Tm5NiBi9 (P4/n)

The starting structure is that of Zr5NiSb9 (P4/n), with Zr replaced by Tm, and Sb replaced by Bi.

Method
VASP relaxed the atoms and the lattice in PBE, with PBE PAW potentials (Ni_pv, Tm_3, Bi), a 520 eV cutoff, Gaussian smearing of 0.1 eV and 3×3×3 k-points along the computed cell's own vectors. The spins are collinear and spin–orbit coupling is left out, so no moment has an orbital part. An atom's moment is the part within a sphere round it, so the atoms' moments needn't add up to the cell's.

Computing times, on virtual CPUs of a shared server
Method | k-points | Work | Runs | Total CPU time
PBE (VASP) | 3×3×3 | 1 cell of 30 atoms, relaxed | 11 | 12 h
A total includes any relaxation, mostly from another method's geometry, and further runs for band edges, spin states, other properties or references, whose cells and meshes can differ.

A machine-learned potential finds that the relaxed structure, once disturbed, distorts and gains about 25 meV per atom or more. The 4f electrons of Tm are frozen in the core, as in Tm³⁺, so no computed moment includes theirs. By Hund's rules the free ion has 7 μB, from spin and orbit together, and a crystal's field can lower that. The PBE formation energy is against the pure elements, each relaxed by the same method, and has no fitted corrections. In a test on known compounds, such values lay typically 0.05 eV per atom from measured enthalpies, and over 0.18 in one case of ten. It doesn't show whether the crystal is stable against other compounds.

Results
Property | Method and value
Net spin moment of the 30-atom cell, without the 4f electrons of Tm | PBE gives 0.00 μB
Formation energy | PBE gives −0.411 eV/atom
Volume | PBE gives 28.68 Å³ per atom

In PBE the state given has no atom with a moment of 0.1 μB or more, and no gap or one of under 0.1 eV. Its spins started with sizes of 1.5 μB on Ni. The crystal was first relaxed from a start with parallel spins, and one other pattern of signs was then tried at that geometry. That ended with much the same moments as the first. An order that wasn't tried may lie lower. The relaxation kept the symmetry of the atoms and their starting spins. Any distortions of under 0.02 Å were then averaged out.

Structure
The crystal is tetragonal, P4/n (No. 85, origin choice 1), with a = 9.783 Å, c = 8.991 Å. These and the sites are of the conventional cell, and the computed one has 30 atoms.

Element | Site | Position | Spin moment in PBE, without the 4f electrons of Tm (μB)
Ni | 2a | 0, 0, 0 | 0.00
Tm | 2c | 1/2, 0, 0.2761 | 0.00
Tm | 8g | 0.0957, 0.1978, 0.2889 | 0.00
Bi | 8g | 0.2626, 0.0841, 0.0028 | 0.00
Bi | 2c | 0, 1/2, 0.3506 | 0.00
Bi | 8g | 0.1012, 0.2034, 0.6524 | 0.00